Computed properties of ZnInAlTe4 (I-4)

The starting structure is a calculated one, made by putting other elements into a structure from the Materials Project or the Crystallography Open Database and relaxing it with the learned potential PET-OMat.

Structure relaxed by r2SCAN in our DFT code. Relaxed separately: the hybrid HSE06 (our DFT code), PBEsol (our DFT code) and the hybrid HISS+SOC (our DFT code).

Computing times, on virtual CPUs of a shared AMD EPYC server
Method | k-points | One run
r2SCAN (our DFT code) | 5×5×5 | 81 s on 1 CPU
r2SCAN (GPAW) | 5×5×5 | not given
PBEsol (our DFT code) | 5×5×5 | 48 s on 1 CPU
SCAN (GPAW) | 5×5×5 | not given
mTASK (VASP) | 5×5×5 | not given
HSE06 (our DFT code) | 5×5×5 | 2.7 min on 4 CPUs
HISS+SOC (our DFT code) | 3×3×3 | 2.5 min on 8 CPUs
One run is the wall time to compute the 7-atom cell from scratch, at fixed geometry with those k-points, plus any analysis of its bands, orbitals and charges, which differs between methods. Semilocal runs correct the energies, forces and stresses of HISS+SOC (our DFT code) for a coarse k-mesh, and a single run's time leaves them out.

HISS is a doubly range-separated hybrid on PBE, with exact exchange only at middle range.

Tetragonal, I-4 (No. 82), with a = 6.197 Å, c = 11.990 Å
Al 2d (1/2, 0, 1/4)
Zn 2a (0, 0, 0)
In 2b (0, 0, 1/2)
Te 8g (0.231, 0.247, 0.1369)

Al has 4 Te at 2.64 Å; Zn has 4 Te at 2.66 Å; In has 4 Te at 2.81 Å.

At 0 K, r2SCAN finds no imaginary vibration at the zone centre.

Property | r2SCAN | HSE06 | PBEsol | HISS+SOC
Band gap (eV) | 1.55 | 1.93 | 1.02 | 1.94
Formation energy (eV/atom) | −0.543 | −0.558 | −0.365 | n/a
Volume per atom (Å³) | 32.89 | 32.94 | 31.52 | 32.43
Bulk modulus (GPa) | n/a | n/a | 31 | 32
Harmonic-mean electron mass (m_e) | n/a | n/a | 0.293 | n/a
Harmonic-mean hole mass (m_e) | 0.30 | n/a | 0.22 | 0.26
Shear modulus (GPa) | n/a | n/a | 18 | 20
Debye temperature from elasticity (K) | n/a | n/a | 191 | 201
Highest TO phonon at Γ (cm⁻¹) | 311 | n/a | 310 | 324

In r2SCAN the gap is direct; the valence edge is mainly Te p.